Magnetic moments of KCuNiO2 (Cmcm)

The starting structure is that of NaCu2O2 (Pnma), with the Cu on one of its sites replaced by Ni, and Na replaced by K.

VASP relaxed the atoms and the lattice in PBE+U, with PBE PAW potentials (O, K_sv, Ni_pv, Cu), a 520 eV cutoff, Gaussian smearing of 0.05 eV, U = 6.2 eV on Ni d and 4×7×2 k-points along the computed cell's own vectors. r2SCAN was run once at that geometry, with no U, from the same starting spins. The spins are collinear and spin–orbit coupling is left out, so no moment has an orbital part. An atom's moment is the part within a sphere round it, so the atoms' moments needn't add up to the cell's. In a test, such moments on V to Ni lay typically 0.2 to 0.4 μB from measured ordered moments. In a test, a search of spin orders like the one below ended with antiparallel spins for three in four known antiferromagnets, and with parallel ones for seven in eight ferromagnets.

Computing times, on virtual CPUs of a shared server
Method | k-points | Work | Runs | Total CPU time
PBE+U (VASP) | 4×7×2 | 1 cell of 20 atoms, relaxed | 5 | 12 h
r2SCAN (VASP) | 4×7×2 | 1 cell of 20 atoms, fixed geometry | 1 | 2.2 h
A total includes any relaxation, mostly from another method's geometry, and further runs for band edges, spin states, other properties or references, whose cells and meshes can differ.

The atoms moved far, or the cell changed much in shape, as it relaxed. So its bonds may not be those of the starting structure. In a metal, r2SCAN tends to overstate moments. The PBE+U formation energy is against the pure elements, each relaxed by the same method but with no U on Ni. It includes the fitted corrections of Wang et al. (2021) that the Materials Project uses: −0.687 eV for each O and −2.541 eV for each Ni. In a test on known compounds, such values lay typically 0.05 eV per atom from measured enthalpies, and over 0.18 in one case of ten. It doesn't show whether the crystal is stable against other compounds.

The crystal is orthorhombic, Cmcm (No. 63), with a = 3.112 Å, b = 14.462 Å, c = 6.604 Å. These and the sites are of the conventional cell, and the computed one has 20 atoms.

Element | Site | Position | Spin moment in PBE+U (μB) | Spin moment in r2SCAN (μB)
O | 8f | 0, 0.6238, 0.0513 | 0.18 | 0.24
K | 4c | 0, 0.1904, 3/4 | 0.00 | 0.00
Ni | 4b | 0, 1/2, 0 | 1.28 | 1.10
Cu | 4c | 0, 0.1114, 1/4 | 0.40 | 0.44

Net spin moment of the 20-atom cell: PBE+U gives 8.00 μB, r2SCAN gives 8.00 μB
Formation energy: PBE+U gives −0.918 eV/atom
Volume: PBE+U gives 14.86 Å³ per atom

In PBE+U the state given has parallel spins, and no gap or one of under 0.1 eV. Its spins started with sizes of 3 μB on Ni and 1 μB on Cu. The crystal was first relaxed from a start with parallel spins, and two other patterns of signs were then tried at that geometry. The first state is the one given. The nearest other had antiparallel spins that cancel, and lay within 1 meV per atom of Cu or Ni of it, above or below. So small a difference leaves the true order open. The relaxation kept the symmetry of the atoms and their starting spins. Any distortions of under 0.02 Å were then averaged out. The crystal started in the space group Pnma and ended in Cmcm.